PdAuF6 (R-3)

This crystal was modelled from PdCuF6 (R-3) by replacing Cu by Au.

PBEsol: plane-wave DFT (our DFT code), gave the structure
SevenNet-0: machine-learned potential, relaxed for itself
r2SCAN: meta-GGA DFT (our DFT code), relaxed for itself

Computing times, on virtual CPUs of a shared Intel Xeon server
Method | k-points | One run
PBEsol (our DFT code) | 9×9×9 | 4.1 min on 1 CPU
r2SCAN (our DFT code) | 9×9×9 | 2 min on 1 CPU
SevenNet-0 | n/a | under 1 s on 1 CPU
PBEsol+DMFT (w2dynamics) | 8×8×8 | not given
One run is the wall time to compute the 8-atom cell from scratch, at fixed geometry with those k-points, plus any analysis of its bands, orbitals and charges, which differs between methods. DMFT's k-points and times are for primitive cells, which can have fewer atoms, and one run covers its bands and all the iterations of its loop.

A machine-learned potential finds that this structure, once disturbed, distorts and gains at least 6 meV per atom. Relaxed with PBEsol (GPAW) in place of PBEsol (our DFT code), this cell has proportions that differ by 7%, so its geometry is uncertain. The density of states is a broadened average over interpolated bands, and can be 20% or more from the value at the Fermi level itself.

The crystal is trigonal (R-3). Its primitive cell in POSCAR format:
PdAuF6
1.0
2.6827 1.5489 4.7669
-2.6827 1.5489 4.7669
0 -3.0977 4.7669
F Au Pd
6 1 1
Direct
0.1468 0.3714 0.7418
0.8532 0.6286 0.2582
0.3714 0.7418 0.1468
0.6286 0.2582 0.8532
0.7418 0.1468 0.3714
0.2582 0.8532 0.6286
0 0 0
0.5 0.5 0.5

At 0 K, PBEsol finds no imaginary vibration at the zone centre, though r2SCAN finds it unstable, with imaginary vibration at the zone centre (down to 57i cm⁻¹).

Property | PBEsol | SevenNet-0 | r2SCAN
Formation energy (eV/atom) | −1.072 | −1.055 | −1.229
Volume per atom (Å³) | 14.86 | 14.87 | 14.31
Bulk modulus (GPa) | n/a | 20 | n/a
Density of states at E_F (states/eV per atom) | 0.75 | n/a | 0.71
Highest phonon at Γ (cm⁻¹) | 522 | 455 | 529

It has no band gap in PBEsol, and the states at the Fermi level are mainly Au d and F p. In GPAW, PBEsol gives a volume per atom of 14.17 Å³ and a density of states at E_F of 1.02 states/eV per atom. Local-orbital LDA in the program SIESTA disagrees on the volume per atom, giving 12.25 Å³. The hybrid HSE06 in our DFT code has no result, as its electronic state failed the program's own checks. Dynamical mean-field theory (PBEsol+DMFT in w2dynamics; U = 5.2 eV and J = 0.7 eV on Pd d; a static U of 12 eV on F p) describes the paramagnet at 600 K. Such results depend on U and J, and some true Mott insulators stay metals. The paramagnet is a Fermi liquid. It has a mass enhancement of 1.1 and no large unscreened d moment.